Hf2Mo3VC6 (P3m1)

Hf2Mo3VC6 was derived from Hf2Ta3VC6 (P3m1; itself made from TaC by substitution) by replacing Ta by Mo.

Structure relaxed by r2SCAN in our DFT code. Relaxed separately: the hybrid HSE06 (our DFT code), PBEsol (our DFT code) and the machine-learned potential PET-OMAD-S.

Computing times, on virtual CPUs of a shared AMD EPYC server
Method | k-points | One run
r2SCAN (our DFT code) | 13×13×2 | 57 s on 1 CPU
r2SCAN (VASP) | 13×13×2 | not given
PBEsol (our DFT code) | 13×13×2 | 39 s on 1 CPU
r2SCAN+SOC (our DFT code) | 13×13×2 | 1.9 min on 2 CPUs
HSE06 (our DFT code) | 12×12×2 | 60 s on 6 CPUs
PET-OMAD-S | n/a | under 1 s on 1 CPU
One run is the wall time to compute the 12-atom cell from scratch, at fixed geometry with those k-points, plus any analysis of its bands, orbitals and charges, which differs between methods.

A machine-learned potential finds that this structure, once disturbed, distorts and gains at least 6 meV per atom. The formation energy's elemental references include diamond-cubic C. HSE06 tends to make a metal's bands too wide and its moments too large, so a GGA is often nearer to measurement. The density of states is a broadened average over interpolated bands, and can be 20% or more from the value at the Fermi level itself.

The crystal is trigonal (P3m1). Its primitive cell in POSCAR format:
Hf2Mo3VC6
1.0
3.1205 0 0
-1.5602 2.7024 0
0 0 15.2918
C V Hf Mo
6 1 2 3
Direct
0.6667 0.3333 0.0823
0 0 0.2471
0.3333 0.6667 0.4259
0.6667 0.3333 0.59
0 0 0.7392
0.3333 0.6667 0.9176
0.3333 0.6667 0.6592
0.6667 0.3333 0.3353
0.6667 0.3333 0.828
0 0 0.998
0.3333 0.6667 0.167
0 0 0.5103

Formation energy (eV/atom): r2SCAN gives −0.425, HSE06 gives −0.351, PBEsol gives −0.387, PET-OMAD-S gives −0.392
Volume per atom (Å³): r2SCAN gives 10.75, HSE06 gives 10.57, PBEsol gives 10.53, PET-OMAD-S gives 10.55
Bulk modulus (GPa): PBEsol gives 313, PET-OMAD-S gives 278
Density of states within 0.4 eV of E_F (states/eV per atom): r2SCAN gives 0.43, HSE06 gives 0.31, PBEsol gives 0.44

It has no band gap in r2SCAN. It has none in HSE06 either.

At 0 K, PBEsol finds no imaginary vibration at the zone centre, though PET-OMAD-S finds it unstable, with imaginary vibration in a supercell of 48 atoms (down to 162i cm⁻¹).